Relaxed structures: La3N2S

Films of La3N2S with (11-20) faces were cut to different thicknesses. Each has the bulk's composition, and bare surfaces. Indices refer to the conventional cell of the ordered crystal (P-3m1). The in-plane lattice was held at the bulk's, and all atoms relaxed.

La3N2S (P-3m1), relaxed in PBEsol:
{"group": "P-3m1", "cell": {"a": 3.788, "c": 9.687}, "sites": [["La", "1a", 0, 0, 0], ["La", "2d", "1/3", "2/3", 0.2981], ["N", "2d", "1/3", "2/3", 0.8374], ["S", "1b", 0, 0, 0.5]]}

La3N2S (P-3m1), relaxed in r2SCAN+SOC:
{"group": "P-3m1", "cell": {"a": 3.832, "c": 9.791}, "sites": [["La", "1a", 0, 0, 0], ["La", "2d", "1/3", "2/3", 0.2973], ["N", "2d", "1/3", "2/3", 0.8372], ["S", "1b", 0, 0, 0.5]]}

The (11-20) surface of La3N2S (P-3m1), 3.8 Å film, relaxed in r2SCAN:
12
Lattice="9.7918 0 0 0 6.6379 0 0 0 14.8943" pbc="T T F"
S 4.896 3.319 6.377
La 6.842 0.464 6.513
La 0 3.319 6.505
La 2.95 6.174 6.513
N 1.622 1.404 7.348
N 8.17 5.234 7.348
N 8.17 1.915 7.547
N 1.622 4.723 7.547
La 0 0 8.39
La 2.95 2.855 8.381
La 6.842 3.783 8.381
S 4.896 0 8.517

The (11-20) surface of La3N2S (P-3m1), 3.8 Å film, relaxed in PBEsol:
12
Lattice="9.6866 0 0 0 6.5616 0 0 0 14.8943" pbc="T T F"
S 4.843 3.281 6.35
La 6.763 0.052 6.528
La 0 3.281 6.536
La 2.924 6.51 6.528
N 1.595 1.611 7.432
N 8.092 4.951 7.432
N 8.092 1.67 7.462
N 1.595 4.892 7.462
La 0 0 8.358
La 2.924 3.229 8.366
La 6.763 3.333 8.366
S 4.843 0 8.544

The (11-20) surface of La3N2S (P-3m1), 3.8 Å film, relaxed in r2SCAN+SOC:
12
Lattice="9.7908 0 0 0 6.6372 0 0 0 14.8943" pbc="T T F"
S 4.895 3.319 6.378
La 6.841 0.462 6.514
La 0 3.319 6.505
La 2.95 6.175 6.514
N 1.621 1.404 7.347
N 8.169 5.233 7.347
N 8.169 1.914 7.547
N 1.621 4.723 7.547
La 0 0 8.39
La 2.95 2.857 8.381
La 6.841 3.781 8.381
S 4.895 0 8.517

The (11-20) surface of La3N2S (P-3m1), 5.7 Å film, relaxed in r2SCAN:
18
Lattice="9.7918 0 0 0 6.6379 0 0 0 16.7885" pbc="T T F"
S 4.896 3.319 6.228
La 6.885 0.656 6.366
La 2.907 5.982 6.366
La 0 3.319 6.638
N 1.69 1.077 6.822
N 8.101 5.561 6.822
La 0 0 8.394
S 4.896 0 8.394
N 8.49 2.312 8.394
La 3.071 2.417 8.394
La 6.721 4.22 8.394
N 1.301 4.326 8.394
N 1.69 1.077 9.967
N 8.101 5.561 9.967
La 0 3.319 10.151
La 6.885 0.656 10.423
La 2.907 5.982 10.423
S 4.896 3.319 10.561

The (11-20) surface of La3N2S (P-3m1), 5.7 Å film, relaxed in PBEsol:
18
Lattice="9.6866 0 0 0 6.5616 0 0 0 16.7885" pbc="T T F"
S 4.843 3.281 6.248
La 6.814 0.723 6.441
La 2.872 5.838 6.441
La 0 3.281 6.657
N 1.668 1.061 6.837
N 8.019 5.501 6.837
La 0 0 8.394
S 4.843 0 8.394
N 8.362 2.262 8.394
La 3.038 2.364 8.394
La 6.649 4.197 8.394
N 1.324 4.3 8.394
N 1.668 1.061 9.952
N 8.019 5.501 9.952
La 0 3.281 10.132
La 6.814 0.723 10.348
La 2.872 5.838 10.348
S 4.843 3.281 10.54

The (11-20) surface of La3N2S (P-3m1), 5.7 Å film, relaxed in r2SCAN+SOC:
18
Lattice="9.7908 0 0 0 6.6372 0 0 0 16.7885" pbc="T T F"
S 4.895 3.319 6.228
La 6.884 0.658 6.368
La 2.906 5.979 6.368
La 0 3.319 6.638
N 1.69 1.078 6.822
N 8.101 5.56 6.822
La 0 0 8.394
S 4.895 0 8.394
N 8.488 2.311 8.394
La 3.071 2.416 8.394
La 6.72 4.221 8.394
N 1.303 4.327 8.394
N 1.69 1.078 9.966
N 8.101 5.56 9.966
La 0 3.319 10.151
La 6.884 0.658 10.421
La 2.906 5.979 10.421
S 4.895 3.319 10.56

The (11-20) surface of La3N2S (P-3m1), 7.6 Å film, relaxed in r2SCAN:
24
Lattice="9.7918 0 0 0 6.6379 0 0 0 18.6828" pbc="T T F"
S 4.896 3.319 6.164
La 7.011 0.805 6.425
La 2.781 5.833 6.425
La 0 3.319 6.557
N 1.581 1.115 7.048
N 8.21 5.523 7.048
N 8.241 2.137 7.914
N 1.551 4.5 7.914
S 4.896 0 8.195
La 3.118 2.392 8.199
La 6.673 4.246 8.199
La 0 0 8.426
La 0 3.319 10.257
La 6.673 0.927 10.483
S 4.896 3.319 10.488
La 3.118 5.711 10.483
N 1.551 1.182 10.769
N 8.241 5.456 10.769
N 8.21 2.204 11.635
N 1.581 4.434 11.635
La 0 0 12.125
La 2.781 2.514 12.258
La 7.011 4.124 12.258
S 4.896 0 12.519

The (11-20) surface of La3N2S (P-3m1), 7.6 Å film, relaxed in PBEsol:
24
Lattice="9.6866 0 0 0 6.5616 0 0 0 18.6828" pbc="T T F"
S 4.843 3.281 6.205
La 6.904 0.81 6.488
La 2.783 5.751 6.488
La 0 3.281 6.607
N 1.547 1.111 7.037
N 8.139 5.45 7.037
N 8.153 2.116 7.964
N 1.534 4.446 7.964
S 4.843 0 8.224
La 3.087 2.35 8.238
La 6.6 4.211 8.238
La 0 0 8.439
La 0 3.281 10.244
La 6.6 0.931 10.445
La 3.087 5.631 10.445
S 4.843 3.281 10.458
N 1.534 1.165 10.719
N 8.153 5.397 10.719
N 8.139 2.169 11.646
N 1.547 4.392 11.646
La 0 0 12.075
La 2.783 2.471 12.195
La 6.904 4.091 12.195
S 4.843 0 12.478

The (11-20) surface of La3N2S (P-3m1), 7.6 Å film, relaxed in r2SCAN+SOC:
24
Lattice="9.7908 0 0 0 6.6372 0 0 0 18.6828" pbc="T T F"
S 4.895 3.319 6.164
La 7.011 0.805 6.424
La 2.78 5.832 6.424
La 0 3.319 6.557
N 1.582 1.115 7.048
N 8.209 5.522 7.048
N 8.239 2.137 7.915
N 1.551 4.5 7.915
S 4.895 0 8.195
La 3.117 2.393 8.199
La 6.674 4.245 8.199
La 0 0 8.426
La 0 3.319 10.257
La 6.674 0.926 10.483
S 4.895 3.319 10.488
La 3.117 5.711 10.483
N 1.551 1.181 10.768
N 8.239 5.456 10.768
N 8.209 2.204 11.635
N 1.582 4.434 11.635
La 0 0 12.125
La 2.78 2.514 12.259
La 7.011 4.124 12.259
S 4.895 0 12.519

The (11-20) surface of La3N2S (P-3m1), 9.5 Å film, relaxed in r2SCAN:
30
Lattice="9.7918 0 0 0 6.6379 0 0 0 20.577" pbc="T T F"
S 4.896 3.319 6.191
La 6.992 0.861 6.445
La 2.799 5.777 6.445
La 0 3.319 6.664
N 1.62 1.009 6.876
N 8.172 5.629 6.876
N 8.293 2.196 8.103
N 1.499 4.442 8.103
S 4.896 0 8.219
La 3.013 2.307 8.278
La 6.779 4.331 8.278
La 0 0 8.459
La 6.81 0.97 10.289
N 1.715 1.138 10.289
La 0 3.319 10.289
S 4.896 3.319 10.289
N 8.077 5.499 10.289
La 2.981 5.668 10.289
La 0 0 12.118
La 3.013 2.307 12.299
La 6.779 4.331 12.299
S 4.896 0 12.358
N 8.293 2.196 12.474
N 1.499 4.442 12.474
N 1.62 1.009 13.701
N 8.172 5.629 13.701
La 0 3.319 13.913
La 6.992 0.861 14.132
La 2.799 5.777 14.132
S 4.896 3.319 14.386

The (11-20) surface of La3N2S (P-3m1), 9.5 Å film, relaxed in PBEsol:
30
Lattice="9.6866 0 0 0 6.5616 0 0 0 20.577" pbc="T T F"
S 4.843 3.281 6.241
La 6.894 0.87 6.513
La 2.793 5.692 6.513
La 0 3.281 6.715
N 1.592 1.005 6.906
N 8.094 5.557 6.906
N 8.201 2.166 8.155
N 1.486 4.395 8.155
S 4.843 0 8.255
La 2.984 2.275 8.316
La 6.703 4.286 8.316
La 0 0 8.485
La 6.723 0.977 10.289
N 1.695 1.14 10.289
La 0 3.281 10.289
S 4.843 3.281 10.289
N 7.991 5.422 10.289
La 2.964 5.585 10.289
La 0 0 12.092
S 4.843 0 12.322
La 2.984 2.275 12.261
La 6.703 4.286 12.261
N 8.201 2.166 12.422
N 1.486 4.395 12.422
N 1.592 1.005 13.671
N 8.094 5.557 13.671
La 0 3.281 13.863
La 6.894 0.87 14.064
La 2.793 5.692 14.064
S 4.843 3.281 14.336

The (11-20) surface of La3N2S (P-3m1), 9.5 Å film, relaxed in r2SCAN+SOC:
30
Lattice="9.7908 0 0 0 6.6372 0 0 0 20.577" pbc="T T F"
S 4.895 3.319 6.191
La 6.991 0.861 6.445
La 2.8 5.776 6.445
La 0 3.319 6.663
N 1.619 1.01 6.876
N 8.172 5.627 6.876
N 8.291 2.195 8.103
N 1.5 4.442 8.103
S 4.895 0 8.219
La 3.013 2.307 8.278
La 6.778 4.331 8.278
La 0 0 8.458
La 6.809 0.97 10.289
N 1.714 1.139 10.289
La 0 3.319 10.289
S 4.895 3.319 10.289
N 8.077 5.498 10.289
La 2.981 5.668 10.289
La 0 0 12.119
La 3.013 2.307 12.299
La 6.778 4.331 12.299
S 4.895 0 12.358
N 8.291 2.195 12.474
N 1.5 4.442 12.474
N 1.619 1.01 13.701
N 8.172 5.627 13.701
La 0 3.319 13.914
La 6.991 0.861 14.132
La 2.8 5.776 14.132
S 4.895 3.319 14.386
